Relaxed structures: FeCuC5N6O

Biaxial strain was applied to FeCuC5N6O in the (001) plane. Positive strain is tensile. The atoms and the rest of the lattice relaxed, so that the only stress is the imposed one.

FeCuC5N6O (I4mm), spin-polarized, relaxed in HSE06 (doubtful: two programs disagree under PBEsol):
{"group": "I4mm", "cell": {"a": 7.103, "c": 11.028}, "sites": [["C", "2a", 0, 0, 0.3033], ["C", "8c", 0.1904, 0.1904, 0.4695], ["Cu", "2a", 0, 0, 0.9998], ["Fe", "2a", 0, 0, 0.4782], ["N", "2a", 0, 0, 0.1989], ["N", "2a", 0, 0, 0.626], ["N", "8c", 0.1953, 0.1953, 0.974], ["O", "2a", 0, 0, 0.7269]]}

FeCuC5N6O (I4mm), spin-polarized, relaxed in PBEsol (doubtful: two programs disagree under PBEsol):
{"group": "I4mm", "cell": {"a": 7.029, "c": 10.897}, "sites": [["C", "2a", 0, 0, 0.303], ["C", "8c", 0.1902, 0.1902, 0.4683], ["Cu", "2a", 0, 0, 0.0005], ["Fe", "2a", 0, 0, 0.4786], ["N", "2a", 0, 0, 0.1963], ["N", "2a", 0, 0, 0.629], ["N", "8c", 0.1931, 0.1931, 0.9733], ["O", "2a", 0, 0, 0.7329]]}

FeCuC5N6O (I4mm), spin-polarized, relaxed in r2SCAN (doubtful: two programs disagree under PBEsol):
{"group": "I4mm", "cell": {"a": 7.081, "c": 10.926}, "sites": [["C", "2a", 0, 0, 0.3025], ["C", "8c", 0.1908, 0.1908, 0.4693], ["Cu", "2a", 0, 0, 0.9981], ["Fe", "2a", 0, 0, 0.4792], ["N", "2a", 0, 0, 0.1967], ["N", "2a", 0, 0, 0.6293], ["N", "8c", 0.194, 0.194, 0.9729], ["O", "2a", 0, 0, 0.7324]]}

FeCuC5N6O (I4mm), spin-polarized, relaxed in r2SCAN+rVV10:
{"group": "I4mm", "cell": {"a": 7.068, "c": 10.838}, "sites": [["C", "2a", 0, 0, 0.3023], ["C", "8c", 0.1907, 0.1907, 0.4694], ["Cu", "2a", 0, 0, 0.9973], ["Fe", "2a", 0, 0, 0.48], ["N", "2a", 0, 0, 0.1957], ["N", "2a", 0, 0, 0.6312], ["N", "8c", 0.1939, 0.1939, 0.9719], ["O", "2a", 0, 0, 0.7352]]}

FeCuC5N6O (I4mm), -2.4% biaxial strain in the (001) plane, spin-polarized, relaxed in HSE06 (doubtful: two programs disagree under PBEsol):
{"group": "I4mm", "cell": {"a": 6.933, "c": 11.111}, "sites": [["C", "2a", 0, 0, 0.3047], ["C", "8c", 0.1903, 0.1903, 0.4685], ["Cu", "2a", 0, 0, 0.0022], ["Fe", "2a", 0, 0, 0.4783], ["N", "2a", 0, 0, 0.2011], ["N", "2a", 0, 0, 0.6251], ["N", "8c", 0.1933, 0.1933, 0.9741], ["O", "2a", 0, 0, 0.7252]]}

FeCuC5N6O (I4mm), -2.4% biaxial strain in the (001) plane, spin-polarized, relaxed in PBEsol (doubtful: two programs disagree under PBEsol):
{"group": "I4mm", "cell": {"a": 6.861, "c": 10.975}, "sites": [["C", "2a", 0, 0, 0.3042], ["C", "8c", 0.1902, 0.1902, 0.467], ["Cu", "2a", 0, 0, 0.0047], ["Fe", "2a", 0, 0, 0.4784], ["N", "2a", 0, 0, 0.1982], ["N", "2a", 0, 0, 0.6279], ["N", "8c", 0.191, 0.191, 0.9736], ["O", "2a", 0, 0, 0.7311]]}

FeCuC5N6O (I4mm), -2.4% biaxial strain in the (001) plane, spin-polarized, relaxed in r2SCAN (doubtful: two programs disagree under PBEsol):
{"group": "I4mm", "cell": {"a": 6.911, "c": 10.998}, "sites": [["C", "2a", 0, 0, 0.3038], ["C", "8c", 0.1906, 0.1906, 0.4683], ["Cu", "2a", 0, 0, 0.0007], ["Fe", "2a", 0, 0, 0.4794], ["N", "2a", 0, 0, 0.1987], ["N", "2a", 0, 0, 0.6287], ["N", "8c", 0.192, 0.192, 0.9728], ["O", "2a", 0, 0, 0.7311]]}

FeCuC5N6O (I4mm), -2.4% biaxial strain in the (001) plane, spin-polarized, relaxed in r2SCAN+rVV10:
{"group": "I4mm", "cell": {"a": 6.899, "c": 10.896}, "sites": [["C", "2a", 0, 0, 0.3037], ["C", "8c", 0.1904, 0.1904, 0.4685], ["Cu", "2a", 0, 0, 0.9998], ["Fe", "2a", 0, 0, 0.4805], ["N", "2a", 0, 0, 0.1976], ["N", "2a", 0, 0, 0.6311], ["N", "8c", 0.1919, 0.1919, 0.9714], ["O", "2a", 0, 0, 0.7345]]}

FeCuC5N6O (I4mm), -1.2% biaxial strain in the (001) plane, spin-polarized, relaxed in HSE06 (doubtful: two programs disagree under PBEsol):
{"group": "I4mm", "cell": {"a": 7.018, "c": 11.067}, "sites": [["C", "2a", 0, 0, 0.304], ["C", "8c", 0.1903, 0.1903, 0.469], ["Cu", "2a", 0, 0, 0.0006], ["Fe", "2a", 0, 0, 0.4784], ["N", "2a", 0, 0, 0.2], ["N", "2a", 0, 0, 0.6257], ["N", "8c", 0.1943, 0.1943, 0.9739], ["O", "2a", 0, 0, 0.7262]]}

FeCuC5N6O (I4mm), -1.2% biaxial strain in the (001) plane, spin-polarized, relaxed in PBEsol (doubtful: two programs disagree under PBEsol):
{"group": "I4mm", "cell": {"a": 6.945, "c": 10.932}, "sites": [["C", "2a", 0, 0, 0.3036], ["C", "8c", 0.1902, 0.1902, 0.4678], ["Cu", "2a", 0, 0, 0.0021], ["Fe", "2a", 0, 0, 0.4786], ["N", "2a", 0, 0, 0.1972], ["N", "2a", 0, 0, 0.6286], ["N", "8c", 0.192, 0.192, 0.9733], ["O", "2a", 0, 0, 0.7322]]}

FeCuC5N6O (I4mm), -1.2% biaxial strain in the (001) plane, spin-polarized, relaxed in r2SCAN (doubtful: two programs disagree under PBEsol):
{"group": "I4mm", "cell": {"a": 6.996, "c": 10.962}, "sites": [["C", "2a", 0, 0, 0.3032], ["C", "8c", 0.1907, 0.1907, 0.4689], ["Cu", "2a", 0, 0, 0.999], ["Fe", "2a", 0, 0, 0.4793], ["N", "2a", 0, 0, 0.1977], ["N", "2a", 0, 0, 0.629], ["N", "8c", 0.193, 0.193, 0.9728], ["O", "2a", 0, 0, 0.7318]]}

FeCuC5N6O (I4mm), -1.2% biaxial strain in the (001) plane, spin-polarized, relaxed in r2SCAN+rVV10:
{"group": "I4mm", "cell": {"a": 6.983, "c": 10.868}, "sites": [["C", "2a", 0, 0, 0.303], ["C", "8c", 0.1906, 0.1906, 0.469], ["Cu", "2a", 0, 0, 0.9983], ["Fe", "2a", 0, 0, 0.4802], ["N", "2a", 0, 0, 0.1966], ["N", "2a", 0, 0, 0.6312], ["N", "8c", 0.1929, 0.1929, 0.9717], ["O", "2a", 0, 0, 0.7348]]}

FeCuC5N6O (I4mm), +1.2% biaxial strain in the (001) plane, spin-polarized, relaxed in HSE06 (doubtful: two programs disagree under PBEsol):
{"group": "I4mm", "cell": {"a": 7.188, "c": 10.991}, "sites": [["C", "2a", 0, 0, 0.3025], ["C", "8c", 0.1904, 0.1904, 0.4698], ["Cu", "2a", 0, 0, 0.9995], ["Fe", "2a", 0, 0, 0.478], ["N", "2a", 0, 0, 0.1978], ["N", "2a", 0, 0, 0.6263], ["N", "8c", 0.1964, 0.1964, 0.974], ["O", "2a", 0, 0, 0.7275]]}

FeCuC5N6O (I4mm), +1.2% biaxial strain in the (001) plane, spin-polarized, relaxed in PBEsol (doubtful: two programs disagree under PBEsol):
{"group": "I4mm", "cell": {"a": 7.114, "c": 10.861}, "sites": [["C", "2a", 0, 0, 0.3024], ["C", "8c", 0.1901, 0.1901, 0.4688], ["Cu", "2a", 0, 0, 0.9995], ["Fe", "2a", 0, 0, 0.4785], ["N", "2a", 0, 0, 0.1953], ["N", "2a", 0, 0, 0.6293], ["N", "8c", 0.1942, 0.1942, 0.9733], ["O", "2a", 0, 0, 0.7336]]}

FeCuC5N6O (I4mm), +1.2% biaxial strain in the (001) plane, spin-polarized, relaxed in r2SCAN (doubtful: two programs disagree under PBEsol):
{"group": "I4mm", "cell": {"a": 7.166, "c": 10.893}, "sites": [["C", "2a", 0, 0, 0.3019], ["C", "8c", 0.1908, 0.1908, 0.4696], ["Cu", "2a", 0, 0, 0.9976], ["Fe", "2a", 0, 0, 0.4789], ["N", "2a", 0, 0, 0.1957], ["N", "2a", 0, 0, 0.6295], ["N", "8c", 0.1951, 0.1951, 0.973], ["O", "2a", 0, 0, 0.7329]]}

FeCuC5N6O (I4mm), +1.2% biaxial strain in the (001) plane, spin-polarized, relaxed in r2SCAN+rVV10:
{"group": "I4mm", "cell": {"a": 7.153, "c": 10.807}, "sites": [["C", "2a", 0, 0, 0.3017], ["C", "8c", 0.1907, 0.1907, 0.4697], ["Cu", "2a", 0, 0, 0.9968], ["Fe", "2a", 0, 0, 0.4797], ["N", "2a", 0, 0, 0.1947], ["N", "2a", 0, 0, 0.6314], ["N", "8c", 0.1949, 0.1949, 0.9721], ["O", "2a", 0, 0, 0.7356]]}

FeCuC5N6O (I4mm), +2.4% biaxial strain in the (001) plane, spin-polarized, relaxed in HSE06 (doubtful: two programs disagree under PBEsol):
{"group": "I4mm", "cell": {"a": 7.273, "c": 10.955}, "sites": [["C", "2a", 0, 0, 0.3018], ["C", "8c", 0.1903, 0.1903, 0.47], ["Cu", "2a", 0, 0, 0.9994], ["Fe", "2a", 0, 0, 0.4778], ["N", "2a", 0, 0, 0.1967], ["N", "2a", 0, 0, 0.6266], ["N", "8c", 0.1976, 0.1976, 0.974], ["O", "2a", 0, 0, 0.7281]]}

FeCuC5N6O (I4mm), +2.4% biaxial strain in the (001) plane, spin-polarized, relaxed in PBEsol (doubtful: two programs disagree under PBEsol):
{"group": "I4mm", "cell": {"a": 7.198, "c": 10.827}, "sites": [["C", "2a", 0, 0, 0.3018], ["C", "8c", 0.19, 0.19, 0.4691], ["Cu", "2a", 0, 0, 0.999], ["Fe", "2a", 0, 0, 0.4783], ["N", "2a", 0, 0, 0.1943], ["N", "2a", 0, 0, 0.6296], ["N", "8c", 0.1954, 0.1954, 0.9733], ["O", "2a", 0, 0, 0.7342]]}

FeCuC5N6O (I4mm), +2.4% biaxial strain in the (001) plane, spin-polarized, relaxed in r2SCAN (doubtful: two programs disagree under PBEsol):
{"group": "I4mm", "cell": {"a": 7.251, "c": 10.858}, "sites": [["C", "2a", 0, 0, 0.3012], ["C", "8c", 0.1908, 0.1908, 0.4699], ["Cu", "2a", 0, 0, 0.9974], ["Fe", "2a", 0, 0, 0.4788], ["N", "2a", 0, 0, 0.1947], ["N", "2a", 0, 0, 0.6297], ["N", "8c", 0.1962, 0.1962, 0.973], ["O", "2a", 0, 0, 0.7335]]}

FeCuC5N6O (I4mm), +2.4% biaxial strain in the (001) plane, spin-polarized, relaxed in r2SCAN+rVV10:
{"group": "I4mm", "cell": {"a": 7.238, "c": 10.775}, "sites": [["C", "2a", 0, 0, 0.301], ["C", "8c", 0.1907, 0.1907, 0.4699], ["Cu", "2a", 0, 0, 0.9965], ["Fe", "2a", 0, 0, 0.4795], ["N", "2a", 0, 0, 0.1937], ["N", "2a", 0, 0, 0.6315], ["N", "8c", 0.196, 0.196, 0.9722], ["O", "2a", 0, 0, 0.7361]]}

FeCuC5N6O (I4mm), +2.4% biaxial strain in the (001) plane, other dimensions held, spin-polarized, relaxed in HSE06 (doubtful: two programs disagree under PBEsol):
{"group": "I4mm", "cell": {"a": 7.273, "c": 11.026}, "sites": [["C", "2a", 0, 0, 0.302], ["C", "8c", 0.1904, 0.1904, 0.47], ["Cu", "2a", 0, 0, 0.0002], ["Fe", "2a", 0, 0, 0.4773], ["N", "2a", 0, 0, 0.1975], ["N", "2a", 0, 0, 0.6251], ["N", "8c", 0.1975, 0.1975, 0.9747], ["O", "2a", 0, 0, 0.726]]}

FeCuC5N6O (I4mm), +2.4% biaxial strain in the (001) plane, other dimensions held, spin-polarized, relaxed in PBEsol (doubtful: two programs disagree under PBEsol):
{"group": "I4mm", "cell": {"a": 7.198, "c": 10.897}, "sites": [["C", "2a", 0, 0, 0.302], ["C", "8c", 0.1901, 0.1901, 0.4691], ["Cu", "2a", 0, 0, 0.9997], ["Fe", "2a", 0, 0, 0.4778], ["N", "2a", 0, 0, 0.1951], ["N", "2a", 0, 0, 0.6281], ["N", "8c", 0.1953, 0.1953, 0.9739], ["O", "2a", 0, 0, 0.7321]]}

FeCuC5N6O (I4mm), +2.4% biaxial strain in the (001) plane, other dimensions held, spin-polarized, relaxed in r2SCAN (doubtful: two programs disagree under PBEsol):
{"group": "I4mm", "cell": {"a": 7.251, "c": 10.926}, "sites": [["C", "2a", 0, 0, 0.3014], ["C", "8c", 0.1909, 0.1909, 0.4698], ["Cu", "2a", 0, 0, 0.9981], ["Fe", "2a", 0, 0, 0.4782], ["N", "2a", 0, 0, 0.1955], ["N", "2a", 0, 0, 0.6283], ["N", "8c", 0.1961, 0.1961, 0.9736], ["O", "2a", 0, 0, 0.7315]]}

FeCuC5N6O (I4mm), +2.4% biaxial strain in the (001) plane, other dimensions held, spin-polarized, relaxed in r2SCAN+rVV10:
{"group": "I4mm", "cell": {"a": 7.238, "c": 10.839}, "sites": [["C", "2a", 0, 0, 0.3012], ["C", "8c", 0.1908, 0.1908, 0.4699], ["Cu", "2a", 0, 0, 0.9971], ["Fe", "2a", 0, 0, 0.479], ["N", "2a", 0, 0, 0.1945], ["N", "2a", 0, 0, 0.6302], ["N", "8c", 0.196, 0.196, 0.9728], ["O", "2a", 0, 0, 0.7342]]}
